Relaxed structures: SrCO3

A uniaxial stress strained SrCO3 along [0001]. Positive strain is tensile. Indices refer to the conventional cell of the ordered crystal (R3m). The atoms and the rest of the lattice relaxed, so that the only stress is the imposed one.

SrCO3 (R3m), relaxed in PBEsol (Quantum ESPRESSO):
{"group": "R3m", "cell": {"a": 5.106, "c": 8.397}, "sites": [["C", "3a", 0, 0, 0.441], ["O", "9b", 0.0415, 0.5207, 0.1036], ["Sr", "3a", 0, 0, 0.9985]]}

SrCO3 (R3m), relaxed in BEEF-vdW (VASP):
{"group": "R3m", "cell": {"a": 5.213, "c": 8.742}, "sites": [["C", "3a", 0, 0, 0.4418], ["O", "9b", 0.046, 0.523, 0.1048], ["Sr", "3a", 0, 0, 0.9943]]}

SrCO3 (R3m), relaxed in LDA (GPAW):
{"group": "R3m", "cell": {"a": 5.059, "c": 8.082}, "sites": [["C", "3a", 0, 0, 0.4402], ["O", "9b", 0.0407, 0.5203, 0.1025], ["Sr", "3a", 0, 0, 0.0028]]}

SrCO3 (R3m), relaxed in SCAN (VASP):
{"group": "R3m", "cell": {"a": 5.132, "c": 8.329}, "sites": [["C", "3a", 0, 0, 0.4407], ["O", "9b", 0.0439, 0.522, 0.1033], ["Sr", "3a", 0, 0, 0.9999]]}

SrCO3 (R3m), relaxed in PBE0-1/3 (VASP):
{"group": "R3m", "cell": {"a": 5.122, "c": 8.564}, "sites": [["C", "3a", 0, 0, 0.4417], ["O", "9b", 0.045, 0.5225, 0.1045], ["Sr", "3a", 0, 0, 0.9951]]}

SrCO3 (R3m), -1.5% uniaxial strain along [0001], relaxed in HSE06 (VASP):
{"group": "R3m", "cell": {"a": 5.15, "c": 8.488}, "sites": [["C", "3a", 0, 0, 0.4415], ["O", "9b", 0.0456, 0.5228, 0.1043], ["Sr", "3a", 0, 0, 0.996]]}

SrCO3 (R3m), -1.5% uniaxial strain along [0001], relaxed in PBEsol (Quantum ESPRESSO):
{"group": "R3m", "cell": {"a": 5.119, "c": 8.271}, "sites": [["C", "3a", 0, 0, 0.4407], ["O", "9b", 0.0422, 0.5211, 0.1032], ["Sr", "3a", 0, 0, 0.0001]]}

SrCO3 (R3m), -1.5% uniaxial strain along [0001], relaxed in r2SCAN (VASP):
{"group": "R3m", "cell": {"a": 5.158, "c": 8.267}, "sites": [["C", "3a", 0, 0, 0.4404], ["O", "9b", 0.0445, 0.5222, 0.1029], ["Sr", "3a", 0, 0, 0.0013]]}

SrCO3 (R3m), -1.5% uniaxial strain along [0001], relaxed in BEEF-vdW (VASP):
{"group": "R3m", "cell": {"a": 5.225, "c": 8.611}, "sites": [["C", "3a", 0, 0, 0.4415], ["O", "9b", 0.0467, 0.5233, 0.1044], ["Sr", "3a", 0, 0, 0.9958]]}

SrCO3 (R3m), -1.5% uniaxial strain along [0001], relaxed in LDA (GPAW):
{"group": "R3m", "cell": {"a": 5.072, "c": 7.961}, "sites": [["C", "3a", 0, 0, 0.4398], ["O", "9b", 0.0414, 0.5207, 0.102], ["Sr", "3a", 0, 0, 0.0047]]}

SrCO3 (R3m), -1.5% uniaxial strain along [0001], relaxed in SCAN (VASP):
{"group": "R3m", "cell": {"a": 5.145, "c": 8.203}, "sites": [["C", "3a", 0, 0, 0.4404], ["O", "9b", 0.0447, 0.5223, 0.1028], ["Sr", "3a", 0, 0, 0.0017]]}

SrCO3 (R3m), -1.5% uniaxial strain along [0001], relaxed in PBE0-1/3 (VASP):
{"group": "R3m", "cell": {"a": 5.135, "c": 8.435}, "sites": [["C", "3a", 0, 0, 0.4414], ["O", "9b", 0.0457, 0.5229, 0.1041], ["Sr", "3a", 0, 0, 0.9967]]}

SrCO3 (R3m), -0.75% uniaxial strain along [0001], relaxed in HSE06 (VASP):
{"group": "R3m", "cell": {"a": 5.144, "c": 8.553}, "sites": [["C", "3a", 0, 0, 0.4417], ["O", "9b", 0.0453, 0.5226, 0.1045], ["Sr", "3a", 0, 0, 0.9952]]}

SrCO3 (R3m), -0.75% uniaxial strain along [0001], relaxed in PBEsol (Quantum ESPRESSO):
{"group": "R3m", "cell": {"a": 5.112, "c": 8.334}, "sites": [["C", "3a", 0, 0, 0.4409], ["O", "9b", 0.0418, 0.5209, 0.1034], ["Sr", "3a", 0, 0, 0.9993]]}

SrCO3 (R3m), -0.75% uniaxial strain along [0001], relaxed in r2SCAN (VASP):
{"group": "R3m", "cell": {"a": 5.152, "c": 8.33}, "sites": [["C", "3a", 0, 0, 0.4406], ["O", "9b", 0.0441, 0.5221, 0.1031], ["Sr", "3a", 0, 0, 0.0004]]}

SrCO3 (R3m), -0.75% uniaxial strain along [0001], relaxed in BEEF-vdW (VASP):
{"group": "R3m", "cell": {"a": 5.219, "c": 8.676}, "sites": [["C", "3a", 0, 0, 0.4416], ["O", "9b", 0.0463, 0.5232, 0.1046], ["Sr", "3a", 0, 0, 0.995]]}

SrCO3 (R3m), -0.75% uniaxial strain along [0001], relaxed in LDA (GPAW):
{"group": "R3m", "cell": {"a": 5.065, "c": 8.022}, "sites": [["C", "3a", 0, 0, 0.44], ["O", "9b", 0.041, 0.5205, 0.1022], ["Sr", "3a", 0, 0, 0.0037]]}

SrCO3 (R3m), -0.75% uniaxial strain along [0001], relaxed in SCAN (VASP):
{"group": "R3m", "cell": {"a": 5.138, "c": 8.265}, "sites": [["C", "3a", 0, 0, 0.4405], ["O", "9b", 0.0443, 0.5222, 0.103], ["Sr", "3a", 0, 0, 0.0008]]}

SrCO3 (R3m), -0.75% uniaxial strain along [0001], relaxed in PBE0-1/3 (VASP):
{"group": "R3m", "cell": {"a": 5.128, "c": 8.499}, "sites": [["C", "3a", 0, 0, 0.4415], ["O", "9b", 0.0454, 0.5227, 0.1043], ["Sr", "3a", 0, 0, 0.9959]]}

SrCO3 (R3m), +0.75% uniaxial strain along [0001], relaxed in HSE06 (VASP):
{"group": "R3m", "cell": {"a": 5.133, "c": 8.682}, "sites": [["C", "3a", 0, 0, 0.4419], ["O", "9b", 0.0446, 0.5223, 0.1049], ["Sr", "3a", 0, 0, 0.9937]]}

SrCO3 (R3m), +0.75% uniaxial strain along [0001], relaxed in PBEsol (Quantum ESPRESSO):
{"group": "R3m", "cell": {"a": 5.1, "c": 8.46}, "sites": [["C", "3a", 0, 0, 0.4411], ["O", "9b", 0.0411, 0.5206, 0.1039], ["Sr", "3a", 0, 0, 0.9977]]}

SrCO3 (R3m), +0.75% uniaxial strain along [0001], relaxed in r2SCAN (VASP):
{"group": "R3m", "cell": {"a": 5.139, "c": 8.456}, "sites": [["C", "3a", 0, 0, 0.4409], ["O", "9b", 0.0434, 0.5217, 0.1036], ["Sr", "3a", 0, 0, 0.9987]]}

SrCO3 (R3m), +0.75% uniaxial strain along [0001], relaxed in BEEF-vdW (VASP):
{"group": "R3m", "cell": {"a": 5.207, "c": 8.808}, "sites": [["C", "3a", 0, 0, 0.4419], ["O", "9b", 0.0457, 0.5228, 0.105], ["Sr", "3a", 0, 0, 0.9935]]}

SrCO3 (R3m), +0.75% uniaxial strain along [0001], relaxed in LDA (GPAW):
{"group": "R3m", "cell": {"a": 5.052, "c": 8.143}, "sites": [["C", "3a", 0, 0, 0.4403], ["O", "9b", 0.0403, 0.5201, 0.1027], ["Sr", "3a", 0, 0, 0.0019]]}

SrCO3 (R3m), +0.75% uniaxial strain along [0001], relaxed in SCAN (VASP):
{"group": "R3m", "cell": {"a": 5.126, "c": 8.39}, "sites": [["C", "3a", 0, 0, 0.4409], ["O", "9b", 0.0436, 0.5218, 0.1035], ["Sr", "3a", 0, 0, 0.9991]]}

SrCO3 (R3m), +0.75% uniaxial strain along [0001], relaxed in PBE0-1/3 (VASP):
{"group": "R3m", "cell": {"a": 5.117, "c": 8.628}, "sites": [["C", "3a", 0, 0, 0.4418], ["O", "9b", 0.0447, 0.5223, 0.1047], ["Sr", "3a", 0, 0, 0.9944]]}

SrCO3 (R3m), +1.5% uniaxial strain along [0001], relaxed in HSE06 (VASP):
{"group": "R3m", "cell": {"a": 5.127, "c": 8.747}, "sites": [["C", "3a", 0, 0, 0.442], ["O", "9b", 0.0442, 0.5221, 0.1051], ["Sr", "3a", 0, 0, 0.993]]}

SrCO3 (R3m), +1.5% uniaxial strain along [0001], relaxed in PBEsol (Quantum ESPRESSO):
{"group": "R3m", "cell": {"a": 5.094, "c": 8.523}, "sites": [["C", "3a", 0, 0, 0.4413], ["O", "9b", 0.0408, 0.5204, 0.1041], ["Sr", "3a", 0, 0, 0.997]]}

SrCO3 (R3m), +1.5% uniaxial strain along [0001], relaxed in r2SCAN (VASP):
{"group": "R3m", "cell": {"a": 5.133, "c": 8.519}, "sites": [["C", "3a", 0, 0, 0.441], ["O", "9b", 0.043, 0.5215, 0.1038], ["Sr", "3a", 0, 0, 0.9979]]}

SrCO3 (R3m), +1.5% uniaxial strain along [0001], relaxed in BEEF-vdW (VASP):
{"group": "R3m", "cell": {"a": 5.201, "c": 8.873}, "sites": [["C", "3a", 0, 0, 0.4421], ["O", "9b", 0.0454, 0.5227, 0.1052], ["Sr", "3a", 0, 0, 0.9928]]}

SrCO3 (R3m), +1.5% uniaxial strain along [0001], relaxed in LDA (GPAW):
{"group": "R3m", "cell": {"a": 5.046, "c": 8.204}, "sites": [["C", "3a", 0, 0, 0.4405], ["O", "9b", 0.0399, 0.52, 0.103], ["Sr", "3a", 0, 0, 0.0011]]}

SrCO3 (R3m), +1.5% uniaxial strain along [0001], relaxed in SCAN (VASP):
{"group": "R3m", "cell": {"a": 5.12, "c": 8.452}, "sites": [["C", "3a", 0, 0, 0.441], ["O", "9b", 0.0433, 0.5216, 0.1037], ["Sr", "3a", 0, 0, 0.9983]]}

SrCO3 (R3m), +1.5% uniaxial strain along [0001], relaxed in PBE0-1/3 (VASP):
{"group": "R3m", "cell": {"a": 5.111, "c": 8.692}, "sites": [["C", "3a", 0, 0, 0.4419], ["O", "9b", 0.0444, 0.5222, 0.1049], ["Sr", "3a", 0, 0, 0.9936]]}

SrCO3 (R3m), +1.5% uniaxial strain along [0001], other dimensions held, relaxed in HSE06 (VASP):
{"group": "R3m", "cell": {"a": 5.139, "c": 8.747}, "sites": [["C", "3a", 0, 0, 0.4421], ["O", "9b", 0.0449, 0.5224, 0.1052], ["Sr", "3a", 0, 0, 0.9927]]}

SrCO3 (R3m), +1.5% uniaxial strain along [0001], other dimensions held, relaxed in PBEsol (Quantum ESPRESSO):
{"group": "R3m", "cell": {"a": 5.106, "c": 8.523}, "sites": [["C", "3a", 0, 0, 0.4413], ["O", "9b", 0.0414, 0.5207, 0.1041], ["Sr", "3a", 0, 0, 0.9966]]}

SrCO3 (R3m), +1.5% uniaxial strain along [0001], other dimensions held, relaxed in r2SCAN (VASP):
{"group": "R3m", "cell": {"a": 5.146, "c": 8.519}, "sites": [["C", "3a", 0, 0, 0.4411], ["O", "9b", 0.0437, 0.5218, 0.1039], ["Sr", "3a", 0, 0, 0.9975]]}

SrCO3 (R3m), +1.5% uniaxial strain along [0001], other dimensions held, relaxed in BEEF-vdW (VASP):
{"group": "R3m", "cell": {"a": 5.213, "c": 8.873}, "sites": [["C", "3a", 0, 0, 0.4421], ["O", "9b", 0.0459, 0.523, 0.1053], ["Sr", "3a", 0, 0, 0.9925]]}

SrCO3 (R3m), +1.5% uniaxial strain along [0001], other dimensions held, relaxed in LDA (GPAW):
{"group": "R3m", "cell": {"a": 5.059, "c": 8.204}, "sites": [["C", "3a", 0, 0, 0.4405], ["O", "9b", 0.0406, 0.5203, 0.103], ["Sr", "3a", 0, 0, 0.0007]]}

SrCO3 (R3m), +1.5% uniaxial strain along [0001], other dimensions held, relaxed in SCAN (VASP):
{"group": "R3m", "cell": {"a": 5.132, "c": 8.452}, "sites": [["C", "3a", 0, 0, 0.4411], ["O", "9b", 0.0439, 0.5219, 0.1038], ["Sr", "3a", 0, 0, 0.9979]]}

SrCO3 (R3m), +1.5% uniaxial strain along [0001], other dimensions held, relaxed in PBE0-1/3 (VASP):
{"group": "R3m", "cell": {"a": 5.122, "c": 8.692}, "sites": [["C", "3a", 0, 0, 0.442], ["O", "9b", 0.0449, 0.5225, 0.105], ["Sr", "3a", 0, 0, 0.9933]]}
